Monoclinic BaBiPS4 from first principles

This crystal was derived from BaBiBS4 (C2/m) by replacing B by P.

We optimised the atoms and lattice with plane-wave r2SCAN in VASP, keeping the symmetry. For comparison we relaxed it with PBEsol (GPAW) and the machine-learned potential PET-OMAD-S.

Computing times, on virtual CPUs of a shared Intel Xeon server
Method | k-points | One run
r2SCAN (VASP) | 6×6×4 | not given
r2SCAN (GPAW) | 6×6×4 | 8 min on 8 CPUs
PBEsol (GPAW) | 6×6×4 | 2.9 min on 8 CPUs
TM (VASP) | 6×6×4 | not given
HSE06 (VASP) | 3×3×2 | not given
PET-OMAD-S | n/a | under 1 s on 1 CPU
One run is the wall time to compute the 14-atom cell from scratch, at fixed geometry with those k-points, plus any analysis of its bands, orbitals and charges, which differs between methods.

A machine-learned potential finds that this structure, once disturbed, distorts and gains at least 22 meV per atom. The formation energy's elemental references include orthorhombic P and the S8 molecule. The density of states is a broadened average over interpolated bands, and can be 20% or more from the value at the Fermi level itself.

data_BaBiPS4
_symmetry_space_group_name_H-M 'C2/m'
_symmetry_Int_Tables_number 12
_cell_length_a 14.454
_cell_length_b 6.611
_cell_length_c 7.865
_cell_angle_alpha 90
_cell_angle_beta 101.29
_cell_angle_gamma 90
loop_
_atom_site_label
_atom_site_fract_x
_atom_site_fract_y
_atom_site_fract_z
P1 0.0693 0 0.5935
S1 0.0325 0 0.8291
S2 0.6429 0 0.0657
S3 0.1367 0.25 0.5388
Ba1 0.1909 0 0.1928
Bi1 0.4903 0 0.2228

Property | r2SCAN | PBEsol | PET-OMAD-S
Formation energy (eV/atom) | −0.908 | −0.799 | −0.799
Volume per atom (Å³) | 26.32 | 24.99 | 24.85
Density of states within 0.4 eV of E_F (states/eV per atom) | 0.28 | 0.32 | n/a

It has no band gap in r2SCAN, and the states at the Fermi level are mainly Bi p and S p.

At 0 K, PET-OMAD-S finds it unstable, with imaginary vibration at the zone centre (down to 44i cm⁻¹).